Relaxed structures: AgInBr4

In AgInBr4, every Ag atom was replaced by Li, Na, Cu or Au. Each began in the structure of AgInBr4, and the atoms and the lattice relaxed within its symmetry.

NaInBr4 (P3m1), held on the lattice of AgInBr4, relaxed in PBE+D3(BJ) (VASP):
{"group": "P3m1", "cell": {"a": 4.045, "c": 11.572}, "sites": [["Br", "1a", 0, 0, 0.5155], ["Br", "1b", "1/3", "2/3", 0.238], ["Br", "1b", "1/3", "2/3", 0.7205], ["Br", "1c", "2/3", "1/3", 0.0226], ["In", "1c", "2/3", "1/3", 0.3777], ["Na", "1a", 0, 0, 0.8755]]}
